Computed properties of Sr2IrNi2 (Immm)

The starting structure is a calculated one from the Alexandria database (agm005841480).

Method
Structure relaxed by r2SCAN in our DFT code. Relaxed separately: PBEsol (our DFT code).

Computing times, on virtual CPUs of a shared Intel Xeon server
Method | k-points | One run
r2SCAN (our DFT code) | 12×12×12 | 3.5 min on 1 CPU
PBEsol (our DFT code) | 12×12×12 | 2 min on 1 CPU
LAK (VASP) | 12×12×12 | not given
HSE06 (our DFT code) | 10×10×10 | 80 s on 12 CPUs
PBEsol+DMFT (w2dynamics) | 8×8×8 | not given
One run is the wall time to compute the 5-atom cell from scratch, at fixed geometry with those k-points, plus any analysis of its bands, orbitals and charges, which differs between methods. DMFT's k-points and times are for primitive cells, which can have fewer atoms, and one run covers its bands and all the iterations of its loop.

The properties listed below are for a state with no moment on Ni. The plasma energy is the unscreened one, from the bands' slopes on the Fermi surface, which was sampled on a fine grid of its own, and not on the k-mesh. It is not the plasmon's energy, which is shifted by transitions between bands. Among metals that have been measured, Drude fits to optical data mostly come within 10% of such values for simple and noble metals. They are up to about 40% lower for transition metals and their compounds, and lower still for strongly correlated ones. The mean over directions is a root mean square. Spin-orbit coupling can matter with Ir: in tests on metals with 5d elements, it lowered the plasma energy by 5% typically and 17% at most. The resistivity is only the part that phonons cause in a perfect, ordered crystal, by the Boltzmann equation with harmonic phonons and no thermal expansion. In tests, half of 74 compounds measured 1.1 to 2 times r2SCAN's value, or 1.2 to 2.1 times PBEsol's, in part from their defects. A quarter measured more, carbides often several times as much, and a few about a third less than was computed. Spin-orbit coupling is left out, and can matter with Ir: in tests with Ta, W, Re, Ir and Pt, leaving it out put the resistivity 4 to 36% low. The mean over directions is the inverse of the mean conductivity, and is near a polycrystal's value.

Structure
The crystal is orthorhombic (Immm). Its primitive cell in extended XYZ format, in Å:
5
Lattice="-2.1532 2.5809 4.688 2.1532 -2.5809 4.688 2.1532 2.5809 -4.688" pbc="T T T"
Ni 0 1.198 0
Ni 0 3.964 0
Sr 0 0 2.881
Sr 0 0 6.495
Ir 2.153 0 0

Stability
At 0 K, r2SCAN finds no imaginary vibration in a supercell of 320 atoms.

Properties
Method | Formation energy (eV/atom) | Volume per atom (Å³) | Resistivity from phonons at 300 K (mean over directions), in μΩ cm | Drude plasma energy (mean over directions), in eV
r2SCAN | −0.127 | 20.84 | 22.4 | 3.54
PBEsol | −0.103 | 20.10 | 23.8 | 3.42

It has no band gap in r2SCAN, and the states at the Fermi level are mainly Ni d and Ir d. It has none in HSE06 either. Dynamical mean-field theory (PBEsol+DMFT in w2dynamics; U = 8.5 eV and J = 0.93 eV on Ni d) describes the paramagnet at 600 K. Such results depend on U and J. The paramagnet is a Fermi liquid. It has a mass enhancement of 1.4 and no large unscreened d moment.